Relaxed structures: Ge9Si7

In Ge9Si7, every Ge atom was replaced by C or Sn. Each began in the structure of Ge9Si7, and the atoms and the lattice relaxed within its symmetry.

C9Si7 (P3m1), unstable to distortion according to a learned potential, relaxed in PBEsol (VASP):
{"group": "P3m1", "cell": {"a": 2.769, "c": 23.998}, "sites": [["C", "1a", 0, 0, 0.4429], ["C", "1a", 0, 0, 0.8169], ["C", "1a", 0, 0, 0.9247], ["C", "1b", "1/3", "2/3", 0.0351], ["C", "1b", "1/3", "2/3", 0.7067], ["C", "1c", "2/3", "1/3", 0.3577], ["C", "1c", "2/3", "1/3", 0.4214], ["C", "1c", "2/3", "1/3", 0.838], ["C", "1c", "2/3", "1/3", 0.9036], ["Si", "1a", 0, 0, 0.0043], ["Si", "1a", 0, 0, 0.223], ["Si", "1a", 0, 0, 0.3223], ["Si", "1a", 0, 0, 0.5241], ["Si", "1a", 0, 0, 0.7374], ["Si", "1b", "1/3", "2/3", 0.1128], ["Si", "1b", "1/3", "2/3", 0.629]]}

Sn9Si7 (P3m1), relaxed in PBEsol (VASP):
{"group": "P3m1", "cell": {"a": 4.25, "c": 28.307}, "sites": [["Si", "1a", 0, 0, 0.0592], ["Si", "1a", 0, 0, 0.2036], ["Si", "1a", 0, 0, 0.2865], ["Si", "1a", 0, 0, 0.5504], ["Si", "1a", 0, 0, 0.6945], ["Si", "1b", "1/3", "2/3", 0.1823], ["Si", "1b", "1/3", "2/3", 0.5714], ["Sn", "1a", 0, 0, 0.459], ["Sn", "1a", 0, 0, 0.7853], ["Sn", "1a", 0, 0, 0.9683], ["Sn", "1b", "1/3", "2/3", 0.0897], ["Sn", "1b", "1/3", "2/3", 0.664], ["Sn", "1c", "2/3", "1/3", 0.3164], ["Sn", "1c", "2/3", "1/3", 0.4159], ["Sn", "1c", "2/3", "1/3", 0.8277], ["Sn", "1c", "2/3", "1/3", 0.926]]}
